Computed properties of Zr4O4TeS3 (R3)

Zr4O4TeS3 was modelled from HfOS (P213) by replacing Hf by Zr, then replacing 25% of the S by Te in an ordered pattern.

How was it computed?
We optimised the atoms and lattice with plane-wave PBE, keeping the symmetry. For comparison we relaxed it with the machine-learned potential MACE-MPA-0.

Computing times, on virtual CPUs of a shared Intel Xeon (Granite Rapids) server
Method | k-points | One run
PBE | 4×4×4 | 34 s on 1 CPU
MACE-MPA-0 | n/a | under 1 s on 1 CPU
One run is the wall time to compute the 12-atom cell from scratch, at fixed geometry with those k-points, plus any analysis of its bands, orbitals and charges, which differs between methods.

Spin-orbit coupling is left out of the properties listed below, though the crystal holds Te. The formation energy's elemental references include the S8 molecule. In PBE, the conduction edge lies off the points of symmetry and was only roughly located, which at times puts the electron mass 10% or more off.

Where are the atoms?
{"space_group": "R3 (No. 146, hexagonal axes)", "abc_angstrom": [8.327, 8.327, 9.927], "angles": [90, 90, 120], "sites": [["O", "9b", 0.1013, 0.4053, 0.3031], ["O", "3a", 0, 0, 0.0841], ["Te", "3a", 0, 0, 0.3975], ["S", "9b", 0.3861, 0.2757, 0.197], ["Zr", "9b", 0.058, 0.2736, 0.1102], ["Zr", "3a", 0, 0, 0.6875]]}

What is known of its stability?
At 0 K, PBE finds no imaginary vibration at the zone centre. Its PBE energy of mixing from ZrOS and ZrOTe in the P213 structure is +25 meV/atom.

What does the calculation predict?
Property | PBE | MACE-MPA-0
Band gap (eV) | 1.93 | n/a
Formation energy (eV/atom) | −2.348 | −2.394
Volume per atom (Å³) | 16.56 | 16.26
Bulk modulus (GPa) | 119 | 117
Harmonic-mean electron mass (m_e) | 0.898 | n/a
Harmonic-mean hole mass (m_e) | 0.84 | n/a
Shear modulus (GPa) | 46 | 40
Debye temperature from elasticity (K) | 379 | 356

In PBE the gap is indirect; the valence edge is mainly S p and Te p; the conduction edge is mainly Zr d.